Trigonal Hg8S5Se3 from first principles

Hg8S5Se3 was built from Zn8S5Se3 (P3m1; itself made from ZnS by substitution) by replacing Zn by Hg.

How was it computed?
VASP relaxed the cell in PBEsol, with PBE PAW potentials (S, Se, Hg), a 500 eV cutoff, Gaussian smearing of 0.1 eV. A copy was also relaxed with the machine-learned potential PET-OMat-S.

Computing times, on virtual CPUs of a shared server
Method | k-points | One run
PBEsol (VASP) | 7×7×1 | not given
SCAN (GPAW) | 7×7×1 | 2.6 min on 8 CPUs
PET-OMat-S | n/a | under 1 s on 1 CPU
One run is the wall time to compute the 16-atom cell from scratch, at fixed geometry with those k-points, plus any analysis of its bands, orbitals and charges, which differs between methods.

The formation energy's elemental references include the S8 molecule.

Where are the atoms?
The crystal is trigonal (P3m1). Its primitive cell in fractional coordinates:
a, b, c = 4.228, 4.228, 27.688 Å; α, β, γ = 90°, 90°, 120°
S 0.3333 0.6667 0.598
S 0 0 0.3455
S 0.6667 0.3333 0.8405
S 0 0 0.7192
S 0.3333 0.6667 0.0928
Hg 0.6667 0.3333 0.7479
Hg 0.6667 0.3333 0.1217
Hg 0.3333 0.6667 0.0011
Hg 0 0 0.8691
Hg 0 0 0.2537
Hg 0.6667 0.3333 0.3744
Hg 0.3333 0.6667 0.5063
Hg 0 0 0.6268
Se 0 0 0.9653
Se 0.6667 0.3333 0.2177
Se 0.6667 0.3333 0.4704

What does the calculation predict?
Formation energy (eV/atom): PBEsol gives −0.177, PET-OMat-S gives −0.143
Volume per atom (Å³): PBEsol gives 26.79, PET-OMat-S gives 28.40
Bulk modulus (GPa): PET-OMat-S gives 45

It has no band gap in PBEsol. In GPAW, PBEsol gives a formation energy of −0.218 eV/atom.

What is known of its stability?
At 0 K, PET-OMat-S finds no imaginary vibration in a supercell of 64 atoms.